Relaxed structures: Sc5ZrRh4

Films of Sc5ZrRh4 with (110) faces were cut to different thicknesses. Each has the bulk's composition, and bare surfaces. Indices refer to the conventional cell of the ordered crystal (P4/mmm). The in-plane lattice was held at the bulk's, and all atoms relaxed.

The (110) surface of Sc5ZrRh4 (P4/mmm), 4.5 Å film, relaxed in r2SCAN:
20
Lattice="17.3844 0 0 0 4.5462 0 0 0 15.2558" pbc="T T F"
Sc 0 2.273 6.477
Sc 3.19 2.273 6.467
Sc 6.358 2.273 6.531
Sc 11.027 2.273 6.531
Sc 14.195 2.273 6.467
Rh 1.611 0 6.683
Rh 4.819 0 6.657
Zr 8.692 0 6.688
Rh 12.566 0 6.657
Rh 15.773 0 6.683
Rh 1.611 2.273 8.572
Rh 4.819 2.273 8.599
Zr 8.692 2.273 8.568
Rh 12.566 2.273 8.599
Rh 15.773 2.273 8.572
Sc 6.358 0 8.724
Sc 11.027 0 8.724
Sc 0 0 8.779
Sc 3.19 0 8.789
Sc 14.195 0 8.789

The (110) surface of Sc5ZrRh4 (P4/mmm), 4.5 Å film, relaxed in PBEsol:
20
Lattice="17.1488 0 0 0 4.5089 0 0 0 15.2558" pbc="T T F"
Sc 0 2.254 6.475
Sc 3.166 2.254 6.466
Sc 6.305 2.254 6.521
Sc 10.844 2.254 6.521
Sc 13.983 2.254 6.466
Rh 1.597 0 6.698
Rh 4.782 0 6.675
Zr 8.574 0 6.698
Rh 12.367 0 6.675
Rh 15.552 0 6.698
Rh 1.597 2.254 8.558
Rh 4.782 2.254 8.581
Zr 8.574 2.254 8.558
Rh 12.367 2.254 8.581
Rh 15.552 2.254 8.558
Sc 6.305 0 8.735
Sc 10.844 0 8.735
Sc 0 0 8.781
Sc 3.166 0 8.789
Sc 13.983 0 8.789

The (110) surface of Sc5ZrRh4 (P4/mmm), 6.8 Å film, relaxed in r2SCAN:
30
Lattice="17.3844 0 0 0 4.5462 0 0 0 17.5116" pbc="T T F"
Sc 0 2.273 6.438
Sc 3.157 2.273 6.419
Sc 14.228 2.273 6.419
Sc 6.307 2.273 6.487
Sc 11.078 2.273 6.487
Rh 1.593 0 6.616
Rh 4.808 0 6.613
Rh 12.576 0 6.613
Rh 15.792 0 6.616
Zr 8.692 0 6.906
Sc 0 0 8.756
Sc 3.137 0 8.756
Sc 6.253 0 8.756
Sc 11.131 0 8.756
Sc 14.248 0 8.756
Rh 1.58 2.273 8.756
Rh 4.717 2.273 8.756
Zr 8.692 2.273 8.756
Rh 12.667 2.273 8.756
Rh 15.805 2.273 8.756
Zr 8.692 0 10.606
Rh 1.593 0 10.896
Rh 4.808 0 10.898
Rh 12.576 0 10.898
Rh 15.792 0 10.896
Sc 6.307 2.273 11.024
Sc 11.078 2.273 11.024
Sc 0 2.273 11.074
Sc 3.157 2.273 11.093
Sc 14.228 2.273 11.093

The (110) surface of Sc5ZrRh4 (P4/mmm), 6.8 Å film, relaxed in PBEsol:
30
Lattice="17.1488 0 0 0 4.5089 0 0 0 17.5116" pbc="T T F"
Sc 3.13 2.254 6.435
Sc 14.019 2.254 6.435
Sc 0 2.254 6.453
Sc 6.257 2.254 6.501
Sc 10.892 2.254 6.501
Rh 1.577 0 6.629
Rh 4.762 0 6.63
Rh 12.387 0 6.63
Rh 15.572 0 6.629
Zr 8.574 0 6.896
Sc 0 0 8.756
Sc 3.113 0 8.756
Sc 6.208 0 8.756
Sc 10.941 0 8.756
Sc 14.036 0 8.756
Rh 1.568 2.254 8.756
Rh 4.686 2.254 8.756
Zr 8.574 2.254 8.756
Rh 12.463 2.254 8.756
Rh 15.58 2.254 8.756
Zr 8.574 0 10.616
Rh 1.577 0 10.882
Rh 4.762 0 10.881
Rh 12.387 0 10.881
Rh 15.572 0 10.882
Sc 6.257 2.254 11.011
Sc 10.892 2.254 11.011
Sc 0 2.254 11.059
Sc 3.13 2.254 11.077
Sc 14.019 2.254 11.077

The (110) surface of Sc5ZrRh4 (P4/mmm), 9.0 Å film, relaxed in r2SCAN:
40
Lattice="17.3844 0 0 0 4.5462 0 0 0 19.7674" pbc="T T F"
Sc 0 2.273 6.441
Sc 3.197 2.273 6.424
Sc 14.187 2.273 6.424
Sc 6.367 2.273 6.471
Sc 11.017 2.273 6.471
Rh 1.607 0 6.646
Rh 4.845 0 6.621
Zr 8.692 0 6.649
Rh 12.54 0 6.621
Rh 15.778 0 6.646
Zr 8.692 2.273 8.636
Sc 0 0 8.743
Sc 3.197 0 8.736
Sc 6.383 0 8.701
Sc 11.001 0 8.701
Sc 14.188 0 8.736
Rh 1.608 2.273 8.717
Rh 4.817 2.273 8.726
Rh 12.568 2.273 8.726
Rh 15.776 2.273 8.717
Rh 4.817 0 11.042
Rh 12.568 0 11.042
Sc 0 2.273 11.024
Sc 3.197 2.273 11.032
Sc 14.188 2.273 11.032
Rh 1.608 0 11.05
Zr 8.692 0 11.131
Rh 15.776 0 11.05
Sc 6.383 2.273 11.066
Sc 11.001 2.273 11.066
Rh 1.607 2.273 13.121
Rh 4.845 2.273 13.146
Zr 8.692 2.273 13.119
Rh 12.54 2.273 13.146
Rh 15.778 2.273 13.121
Sc 0 0 13.327
Sc 3.197 0 13.343
Sc 6.367 0 13.297
Sc 11.017 0 13.297
Sc 14.187 0 13.343

The (110) surface of Sc5ZrRh4 (P4/mmm), 9.0 Å film, relaxed in PBEsol:
40
Lattice="17.1488 0 0 0 4.5089 0 0 0 19.7674" pbc="T T F"
Sc 3.166 2.254 6.445
Sc 13.983 2.254 6.445
Sc 0 2.254 6.456
Sc 6.307 2.254 6.49
Sc 10.841 2.254 6.49
Rh 1.591 0 6.669
Rh 4.804 0 6.655
Zr 8.574 0 6.679
Rh 12.345 0 6.655
Rh 15.558 0 6.669
Zr 8.574 2.254 8.647
Sc 3.17 0 8.748
Sc 6.334 0 8.724
Sc 10.815 0 8.724
Sc 13.979 0 8.748
Rh 1.594 2.254 8.721
Rh 4.777 2.254 8.729
Rh 12.372 2.254 8.729
Rh 15.555 2.254 8.721
Sc 0 0 8.754
Rh 1.594 0 11.046
Rh 4.777 0 11.038
Rh 12.372 0 11.038
Rh 15.555 0 11.046
Sc 0 2.254 11.013
Sc 3.17 2.254 11.02
Sc 6.334 2.254 11.043
Sc 10.815 2.254 11.043
Sc 13.979 2.254 11.02
Zr 8.574 0 11.12
Rh 1.591 2.254 13.098
Rh 4.804 2.254 13.112
Zr 8.574 2.254 13.088
Rh 12.345 2.254 13.112
Rh 15.558 2.254 13.098
Sc 0 0 13.311
Sc 3.166 0 13.322
Sc 6.307 0 13.278
Sc 10.841 0 13.278
Sc 13.983 0 13.322
